Relaxed structures: HfGeZr2O8

A uniaxial stress strained HfGeZr2O8 along [100]. Positive strain is tensile. Indices refer to the conventional cell of the ordered crystal (P1). The atoms and the rest of the lattice relaxed, so that the only stress is the imposed one.

HfGeZr2O8 (P1), relaxed in PBE (Quantum ESPRESSO):
12
Lattice="-0.1824 5.1082 0.0799 5.0735 0.0044 0 0.2204 0.8085 -5.3328" pbc="T T T"
O 2.92 3.6 -4.923
O 0.137 5.452 -4.656
Zr 1.555 2.059 -4.131
Ge 4.003 4.5 -3.671
O 2.863 0.637 -3.277
O 4.939 2.96 -3.008
O 2.355 2.985 -2.33
O 4.765 5.219 -2.038
Zr 3.629 1.607 -1.452
Hf 0.978 3.933 -1.112
O 2.315 0.376 -0.541
O 0.211 2.2 -0.378

HfGeZr2O8 (P1), -1.5% uniaxial strain along [100], relaxed in PBE (Quantum ESPRESSO):
12
Lattice="-0.1733 5.1244 0.0915 4.9975 0.0105 0.0025 0.2155 0.7994 -5.358" pbc="T T T"
O 2.853 3.62 -4.938
O 0.127 5.462 -4.679
Zr 1.525 2.06 -4.142
Ge 3.939 4.508 -3.678
O 2.799 0.624 -3.275
O 4.859 2.965 -3.031
O 2.328 2.991 -2.334
O 4.726 5.237 -2.051
Zr 3.585 1.604 -1.464
Hf 0.989 3.949 -1.089
O 2.3 0.378 -0.521
O 0.209 2.207 -0.382

HfGeZr2O8 (P1), -0.75% uniaxial strain along [100], relaxed in PBE (Quantum ESPRESSO):
12
Lattice="-0.1778 5.1161 0.0857 5.0355 0.0076 0.0009 0.2183 0.8038 -5.3445" pbc="T T T"
O 2.887 3.609 -4.93
O 0.131 5.457 -4.669
Zr 1.54 2.059 -4.135
Ge 3.971 4.504 -3.675
O 2.83 0.629 -3.275
O 4.9 2.964 -3.018
O 2.342 2.987 -2.331
O 4.748 5.23 -2.046
Zr 3.607 1.605 -1.457
Hf 0.984 3.941 -1.102
O 2.308 0.376 -0.53
O 0.21 2.204 -0.379

HfGeZr2O8 (P1), +0.75% uniaxial strain along [100], relaxed in PBE (Quantum ESPRESSO):
12
Lattice="-0.187 5.1006 0.0738 5.1116 0.0013 -0.0011 0.2227 0.8133 -5.3221" pbc="T T T"
O 2.954 3.592 -4.917
O 0.146 5.446 -4.643
Zr 1.571 2.06 -4.128
Ge 4.035 4.496 -3.667
O 2.897 0.647 -3.281
O 4.979 2.956 -3
O 2.366 2.983 -2.329
O 4.78 5.205 -2.028
Zr 3.651 1.61 -1.449
Hf 0.973 3.925 -1.122
O 2.322 0.376 -0.554
O 0.211 2.195 -0.378

HfGeZr2O8 (P1), +1.5% uniaxial strain along [100], relaxed in PBE (Quantum ESPRESSO):
12
Lattice="-0.1919 5.0935 0.0676 5.1497 -0.0023 -0.0018 0.2245 0.8183 -5.3119" pbc="T T T"
O 2.987 3.586 -4.912
O 0.157 5.439 -4.627
Zr 1.587 2.061 -4.127
Ge 4.068 4.492 -3.664
O 2.933 0.659 -3.287
O 5.017 2.95 -2.993
O 2.376 2.983 -2.329
O 4.791 5.189 -2.016
Zr 3.672 1.613 -1.447
Hf 0.967 3.918 -1.131
O 2.328 0.378 -0.567
O 0.211 2.191 -0.378

HfGeZr2O8 (P1), +1.5% uniaxial strain along [100], other dimensions held, relaxed in PBE (Quantum ESPRESSO):
12
Lattice="-0.1849 5.1081 0.0799 5.1497 0.0048 -0.0004 0.2241 0.8085 -5.3328" pbc="T T T"
O 2.984 3.591 -4.918
O 0.166 5.443 -4.634
Zr 1.589 2.063 -4.14
Ge 4.074 4.502 -3.67
O 2.937 0.66 -3.3
O 5.021 2.961 -3.002
O 2.374 2.981 -2.327
O 4.799 5.201 -2.012
Zr 3.676 1.614 -1.451
Hf 0.976 3.928 -1.121
O 2.327 0.384 -0.569
O 0.21 2.199 -0.377
